Orthorhombic LaBi2 from first principles

The starting structure is that of LaSb2 (Cmce), with Sb replaced by Bi.

We optimised the atoms and lattice with plane-wave PBEsol, keeping the symmetry. We then ran r2SCAN on the result. For comparison we relaxed it with the machine-learned potential PET-MAD-S 1.6.

Computing times, on virtual CPUs of a shared Intel Xeon (Granite Rapids) server
Method | k-points | One run
PBEsol | 7×7×2 | 1.7 min on 2 CPUs
r2SCAN | 7×7×2 | 3.5 min on 2 CPUs
PET-MAD-S 1.6 | n/a | under 1 s on 1 CPU
One run is the wall time to compute the 12-atom cell from scratch, at fixed geometry with those k-points, plus any analysis of its bands, orbitals and charges, which differs between methods.

The density of states is a broadened average over interpolated bands, and can be 20% or more from the value at the Fermi level itself. The orbitals' densities at the program's own Fermi level add up to more than the PBEsol density of states. Two such values in three are over 10% too low, and some by half.

The crystal is orthorhombic (Cmce). Its primitive cell in fractional coordinates:
a, b, c = 4.599, 4.599, 18.049 Å; α, β, γ = 90°, 90°, 89.13°
La 0.6369 0.3631 0.8943
La 0.3631 0.6369 0.1057
La 0.8631 0.1369 0.3943
La 0.1369 0.8631 0.6057
Bi 0.6339 0.3661 0.5708
Bi 0.3661 0.6339 0.4292
Bi 0.8661 0.1339 0.0708
Bi 0.1339 0.8661 0.9292
Bi 0.6197 0.8803 0.75
Bi 0.8803 0.6197 0.25
Bi 0.3803 0.1197 0.25
Bi 0.1197 0.3803 0.75

Property | Method and value
Formation energy (eV/atom) | PBEsol gives −0.752, PET-MAD-S 1.6 gives −0.868
Volume per atom (Å³) | PBEsol gives 31.81, PET-MAD-S 1.6 gives 33.12
Density of states within 0.4 eV of E_F (states/eV per atom) | PBEsol gives 0.46, r2SCAN gives 0.40
Highest phonon at Γ (cm⁻¹) | PBEsol gives 130, PET-MAD-S 1.6 gives 111

It has no band gap in PBEsol, and the states at the Fermi level are mainly Bi p.

At 0 K, PBEsol finds a vibration that is very soft or unstable.